Relaxed structures: Rh3CuAl2

One point defect at a time was put into Rh3CuAl2: Cu vacancy; Rh vacancy (8-fold site); Cu-on-Rh antisite (8-fold site). The perfect cell has 24 atoms. Its lattice was held, and the atoms relaxed.

A neutral Cu vacancy in Rh3CuAl2 (P4/mmm), 24-atom cell, relaxed in r2SCAN:
{"group": "I4/mmm", "cell": {"a": 5.934, "c": 17.757}, "sites": [["Al", "4e", 0, 0, 0.1591], ["Al", "4e", 0, 0, 0.3353], ["Al", "8g", 0, 0.5, 0.163], ["Cu", "2a", 0, 0, 0], ["Cu", "4c", 0, 0.5, 0], ["Rh", "8f", 0.25, 0.25, 0.25], ["Rh", "16m", 0.2446, 0.2446, 0.4172]]}

A neutral Cu vacancy in Rh3CuAl2 (P4/mmm), 24-atom cell, relaxed in PBEsol:
{"group": "I4/mmm", "cell": {"a": 5.926, "c": 17.665}, "sites": [["Al", "4e", 0, 0, 0.1584], ["Al", "4e", 0, 0, 0.3353], ["Al", "8g", 0, 0.5, 0.1628], ["Cu", "2a", 0, 0, 0], ["Cu", "4c", 0, 0.5, 0], ["Rh", "8f", 0.25, 0.25, 0.25], ["Rh", "16m", 0.2438, 0.2438, 0.4181]]}

A neutral Rh vacancy (8-fold site) in Rh3CuAl2 (P4/mmm), 24-atom cell, relaxed in r2SCAN:
{"group": "I4mm", "cell": {"a": 5.934, "c": 17.757}, "sites": [["Al", "8c", 0.2467, 0.2467, 0.9136], ["Al", "8c", 0.2477, 0.2477, 0.0882], ["Cu", "8c", 0.2357, 0.2357, 0.247], ["Rh", "2a", 0, 0, 0.0021], ["Rh", "2a", 0, 0, 0.3391], ["Rh", "2a", 0, 0, 0.5015], ["Rh", "2a", 0, 0, 0.6671], ["Rh", "2a", 0, 0, 0.8304], ["Rh", "4b", 0, 0.5, 0.0011], ["Rh", "4b", 0, 0.5, 0.165], ["Rh", "4b", 0, 0.5, 0.3334]]}

A neutral Rh vacancy (8-fold site) in Rh3CuAl2 (P4/mmm), 24-atom cell, relaxed in PBEsol:
{"group": "I4mm", "cell": {"a": 5.926, "c": 17.665}, "sites": [["Al", "8c", 0.2465, 0.2465, 0.9134], ["Al", "8c", 0.2471, 0.2471, 0.0887], ["Cu", "8c", 0.2346, 0.2346, 0.2468], ["Rh", "2a", 0, 0, 0.0019], ["Rh", "2a", 0, 0, 0.3391], ["Rh", "2a", 0, 0, 0.5017], ["Rh", "2a", 0, 0, 0.6679], ["Rh", "2a", 0, 0, 0.8295], ["Rh", "4b", 0, 0.5, 0.0012], ["Rh", "4b", 0, 0.5, 0.1656], ["Rh", "4b", 0, 0.5, 0.3326]]}

A neutral Cu-on-Rh antisite (8-fold site) in Rh3CuAl2 (P4/mmm), 24-atom cell, relaxed in r2SCAN:
{"group": "I4mm", "cell": {"a": 5.934, "c": 17.757}, "sites": [["Al", "8c", 0.2478, 0.2478, 0.5862], ["Al", "8c", 0.2484, 0.2484, 0.9132], ["Cu", "2a", 0, 0, 0.1701], ["Cu", "8c", 0.2459, 0.2459, 0.249], ["Rh", "2a", 0, 0, 0.0035], ["Rh", "2a", 0, 0, 0.336], ["Rh", "2a", 0, 0, 0.4995], ["Rh", "2a", 0, 0, 0.6656], ["Rh", "2a", 0, 0, 0.8335], ["Rh", "4b", 0, 0.5, 0.0003], ["Rh", "4b", 0, 0.5, 0.1646], ["Rh", "4b", 0, 0.5, 0.3343]]}

A neutral Cu-on-Rh antisite (8-fold site) in Rh3CuAl2 (P4/mmm), 24-atom cell, relaxed in PBEsol:
{"group": "I4mm", "cell": {"a": 5.926, "c": 17.665}, "sites": [["Al", "8c", 0.248, 0.248, 0.5864], ["Al", "8c", 0.2483, 0.2483, 0.9131], ["Cu", "2a", 0, 0, 0.1705], ["Cu", "8c", 0.2459, 0.2459, 0.249], ["Rh", "2a", 0, 0, 0.0034], ["Rh", "2a", 0, 0, 0.3355], ["Rh", "2a", 0, 0, 0.4995], ["Rh", "2a", 0, 0, 0.6662], ["Rh", "2a", 0, 0, 0.8329], ["Rh", "4b", 0, 0.5, 0.0003], ["Rh", "4b", 0, 0.5, 0.1651], ["Rh", "4b", 0, 0.5, 0.3337]]}
